Hf2NbInC (P4/mmm)

Hf2NbInC was built from Hf2TiInC (P4/mmm) by replacing Ti by Nb.

The geometry is from r2SCAN (our DFT code, 500 eV cutoff) under symmetry constraints. Values from PBEsol (our DFT code), the machine-learned potential PET-OMat-S and SG4 (VASP) follow a separate relaxation.

Computing times, on virtual CPUs of a shared AMD EPYC server
Method | k-points | One run
r2SCAN (our DFT code) | 8×8×9 | 48 s on 1 CPU
r2SCAN (VASP) | 8×8×9 | not given
PBEsol (our DFT code) | 8×8×9 | 34 s on 1 CPU
SG4 (VASP) | 8×8×9 | not given
SCAN (VASP) | 8×8×9 | not given
HSE06 (our DFT code) | 8×8×9 | 83 s on 6 CPUs
PET-OMat-S | n/a | under 1 s on 1 CPU
PBEsol+DMFT (w2dynamics) | 12×10×10 | not given
One run is the wall time to compute the 5-atom cell from scratch, at fixed geometry with those k-points, plus any analysis of its bands, orbitals and charges, which differs between methods. DMFT's k-points and times are for primitive cells, which can have fewer atoms, and one run covers its bands and all the iterations of its loop.

A machine-learned potential finds that this structure, once disturbed, distorts and gains at least 9 meV per atom. The formation energy's elemental references include diamond-cubic C. SG4 is a GGA for solids, built on the semiclassical atom's expansion to fourth order.

The crystal is tetragonal, P4/mmm (No. 123), with a = 4.556 Å, c = 4.252 Å. Its sites are C 1b (0, 0, 1/2); Nb 1a (0, 0, 0); In 1c (1/2, 1/2, 0); Hf 2e (0, 1/2, 1/2).

Formation energy (eV/atom): r2SCAN gives −0.471, PBEsol gives −0.427, PET-OMat-S gives −0.390, SG4 gives −0.447
Volume per atom (Å³): r2SCAN gives 17.65, PBEsol gives 17.25, PET-OMat-S gives 17.90, SG4 gives 17.24
Bulk modulus (GPa): PBEsol gives 166, PET-OMat-S gives 146
Shear modulus (GPa): PBEsol gives 68, PET-OMat-S gives 53
Debye temperature from elasticity (K): PBEsol gives 320, PET-OMat-S gives 284
Highest TO phonon at Γ (cm⁻¹): r2SCAN gives 637, PBEsol gives 660, PET-OMat-S gives 666, SG4 gives 664

It has no band gap in r2SCAN. It has none in HSE06 either. Dynamical mean-field theory (PBEsol+DMFT in w2dynamics; U = 3 eV and J = 0.48 eV on Nb d) describes the paramagnet at 600 K. Such results depend on U and J. The paramagnet is a Fermi liquid. It has a mass enhancement of 1.1 and no large unscreened d moment.

At 0 K, r2SCAN finds no imaginary vibration at the zone centre, though PET-OMat-S finds it unstable, with imaginary vibration in a supercell of 80 atoms (down to 50i cm⁻¹).